Relaxed structures: Si2CGe

Biaxial strain was applied to Si2CGe in the (001) plane. Positive strain is tensile. Indices refer to the conventional cell of the ordered crystal (P-4m2). The atoms and the rest of the lattice relaxed, so that the only stress is the imposed one.

Si2CGe (P-4m2), -2% biaxial strain in the (001) plane, relaxed in PBE (GPAW):
{"group": "P-4m2", "cell": {"a": 3.388, "c": 5.233}, "sites": [["C", "1b", 0.5, 0.5, 0], ["Ge", "1d", 0, 0, 0.5], ["Si", "2g", 0, 0.5, 0.1918]]}

Si2CGe (P-4m2), -1% biaxial strain in the (001) plane, relaxed in PBE (GPAW):
{"group": "P-4m2", "cell": {"a": 3.423, "c": 5.187}, "sites": [["C", "1b", 0.5, 0.5, 0], ["Ge", "1d", 0, 0, 0.5], ["Si", "2g", 0, 0.5, 0.1936]]}

Si2CGe (P-4m2), +1% biaxial strain in the (001) plane, relaxed in PBE (GPAW):
{"group": "P-4m2", "cell": {"a": 3.492, "c": 5.11}, "sites": [["C", "1b", 0.5, 0.5, 0], ["Ge", "1d", 0, 0, 0.5], ["Si", "2g", 0, 0.5, 0.1958]]}

Si2CGe (P-4m2), +2% biaxial strain in the (001) plane, relaxed in PBE (GPAW):
{"group": "P-4m2", "cell": {"a": 3.526, "c": 5.067}, "sites": [["C", "1b", 0.5, 0.5, 0], ["Ge", "1d", 0, 0, 0.5], ["Si", "2g", 0, 0.5, 0.1972]]}

Si2CGe (P-4m2), +2% biaxial strain in the (001) plane, other dimensions held, relaxed in PBE (GPAW):
{"group": "P-4m2", "cell": {"a": 3.526, "c": 5.153}, "sites": [["C", "1b", 0.5, 0.5, 0], ["Ge", "1d", 0, 0, 0.5], ["Si", "2g", 0, 0.5, 0.1974]]}
